Ba3PbZr2O9 (P-3m1)

Ba3PbZr2O9 was built from Ba3HfZr2O9 (P-3m1) by replacing Hf by Pb.

Our DFT code relaxed the cell in HSE06, with our DFT code's soft PAW datasets, plane waves to 420 eV, Gaussian smearing of 0.02 eV. A copy was also relaxed with r2SCAN (our DFT code) and the machine-learned potential MACE-MPA-0.

Computing times, on virtual CPUs of a shared AMD EPYC server
Method | k-points | One run
HSE06 (our DFT code) | 5×5×4 | 40 s on 4 CPUs
HSE06 (VASP) | 3×3×2 | not given
r2SCAN (our DFT code) | 5×5×4 | 58 s on 1 CPU
LAK (VASP) | 5×5×4 | not given
revPBE0 (our DFT code) | 3×3×2 | 53 s on 1 CPU
HSE06+BSE (VASP) | 5×5×3 | not given
MACE-MPA-0 | n/a | under 1 s on 1 CPU
One run is the wall time to compute the 15-atom cell from scratch, at fixed geometry with those k-points, plus any analysis of its bands, orbitals and charges, which differs between methods. Semilocal runs correct the energies, forces and stresses of HSE06 (VASP) for a coarse k-mesh, and a single run's time leaves them out. The time of a method with +BSE in its name includes its semilocal bands and screening, but not the run whose gap it borrows.

Spin-orbit coupling is left out of the properties listed below, though the crystal holds Pb.

data_Ba3PbZr2O9
_symmetry_space_group_name_H-M 'P-3m1'
_symmetry_Int_Tables_number 164
_cell_length_a 5.958
_cell_length_b 5.958
_cell_length_c 7.3
_cell_angle_alpha 90
_cell_angle_beta 90
_cell_angle_gamma 120
loop_
_atom_site_label
_atom_site_fract_x
_atom_site_fract_y
_atom_site_fract_z
O1 0 0.5 0
O2 0.3386 0.1693 0.3295
Zr1 0.6667 0.3333 0.1636
Ba1 0 0 0
Ba2 0.3333 0.6667 0.3352
Pb1 0 0 0.5

Zr has 6 O at 2.08 to 2.09 Å; Pb has 6 O at 2.15 Å.

At 0 K, PBEsol in our DFT code finds it unstable, with imaginary vibration at the zone centre (down to 88i cm⁻¹).

Property | HSE06 | r2SCAN | MACE-MPA-0
Band gap (eV) | 4.57 | 3.35 | n/a
Formation energy (eV/atom) | −2.847 | −3.045 | −2.869
Volume per atom (Å³) | 14.96 | 15.13 | 15.74
Bulk modulus (GPa) | n/a | n/a | 132
Harmonic-mean electron mass (m_e) | n/a | 0.647 | n/a
Shear modulus (GPa) | n/a | n/a | 72

In HSE06 the gap is indirect; the valence edge is mainly O p; the conduction edge is mainly Pb s, O p and Zr d. Excitons were added by the Bethe-Salpeter equation (HSE06+BSE, in VASP), on PBEsol bands moved rigidly to the gap of HSE06. In tests, such excitons' binding energies lay up to 35% above those of published calculations. The ions are held still. In a polar crystal their screening weakens the real binding, at times severalfold if it is well under 1 eV. The equation's k-mesh and limited bands can put its refractive index 5% off, or 10% near the absorption edge. HSE06's gap is often 1 to 3 eV too narrow in a wide-gap crystal, and about 1 eV in a thin film, which puts the excitons too low by as much, and an index up to 15% too high. In HSE06+BSE, the lowest direct exciton's binding energy is 0.72 eV and the mean refractive index at 589 nm is 2.27. The binding energy counts from the smallest direct gap, and that exciton is dark or weak.